Sn4SSeTe2 (C2/m)

Sn4SSeTe2 was built from Ge4SSeTe2 (C2/m; itself made from Ge2SeTe by substitution) by replacing Ge by Sn.

Method
The geometry is from LDA (VASP, 500 eV cutoff) under symmetry constraints. Values from the machine-learned potential SevenNet-0 follow a separate relaxation.

Computing times, on virtual CPUs of a shared server
Method | k-points | One run
LDA (VASP) | 11×11×6 | 3.7 min on 8 CPUs
SevenNet-0 | n/a | under 1 s on 1 CPU
One run is the wall time to compute the 8-atom cell from scratch, at fixed geometry with those k-points, plus any analysis of its bands, orbitals and charges, which differs between methods.

The formation energy's elemental references include the S8 molecule.

Properties
Formation energy (eV/atom): LDA gives −0.365, SevenNet-0 gives −0.369
Volume per atom (Å³): LDA gives 27.24, SevenNet-0 gives 29.40
Bulk modulus (GPa): SevenNet-0 gives 39

It has no band gap in LDA.

Stability
At 0 K, SevenNet-0 finds it unstable, with imaginary vibration at the zone centre (down to 65i cm⁻¹).

Structure
data_Sn4SSeTe2
_symmetry_space_group_name_H-M 'C2/m'
_symmetry_Int_Tables_number 12
_cell_length_a 14.04
_cell_length_b 4.268
_cell_length_c 7.387
_cell_angle_alpha 90
_cell_angle_beta 100.08
_cell_angle_gamma 90
loop_
_atom_site_label
_atom_site_fract_x
_atom_site_fract_y
_atom_site_fract_z
S1 0 0 0.5
Sn1 0.6121 0 0.3783
Sn2 0.1152 0 0.8641
Se1 0 0.5 0
Te1 0.246 0 0.2492